MoNiCu (P3m1)

MoNiCu was derived from CoNiCu (P3m1; itself made from Ni by substitution) by replacing Co by Mo.

We optimised the atoms and lattice with plane-wave PBE in VASP, keeping the symmetry. For comparison we relaxed it with the machine-learned potential PET-OMat-S.

Computing times, on virtual CPUs of a shared server
Method | k-points | One run
PBE (VASP) | 17×17×6 | 71 s on 1 CPU
r2SCAN (VASP) | 17×17×6 | 4.4 min on 1 CPU
PET-OMat-S | n/a | under 1 s on 1 CPU
One run is the wall time to compute the 3-atom cell from scratch, at fixed geometry with those k-points, plus any analysis of its bands, orbitals and charges, which differs between methods.

A machine-learned potential finds that this structure, once disturbed, distorts and gains at least 109 meV per atom. The density of states is a broadened average over interpolated bands, and can be 20% or more from the value at the Fermi level itself. The properties listed below are for a state with no moment on Ni. The Fermi velocity is from interpolated bands, which at times puts it 10 to 20% too low.

Property | Method and value
Formation energy (eV/atom) | PBE gives 0.199, PET-OMat-S gives 0.186
Volume per atom (Å³) | PBE gives 13.18, PET-OMat-S gives 13.04
Density of states at E_F (states/eV per atom) | PBE gives 1.13
Mean Fermi velocity (10⁵ m/s) | PBE gives 3.7

It has no band gap in PBE, and the states at the Fermi level are mainly Ni d and Mo d.

At 0 K, PET-OMat-S finds almost no stiffness against one strain. In PBE it is unstable against its elements.

{"space_group": "P3m1 (No. 156)", "abc_angstrom": [2.66, 2.66, 6.449], "angles": [90, 90, 120], "sites": [["Mo", "1c", 0.6667, 0.3333, 0.3231], ["Ni", "1a", 0, 0, 0.9972], ["Cu", "1b", 0.3333, 0.6667, 0.6797]]}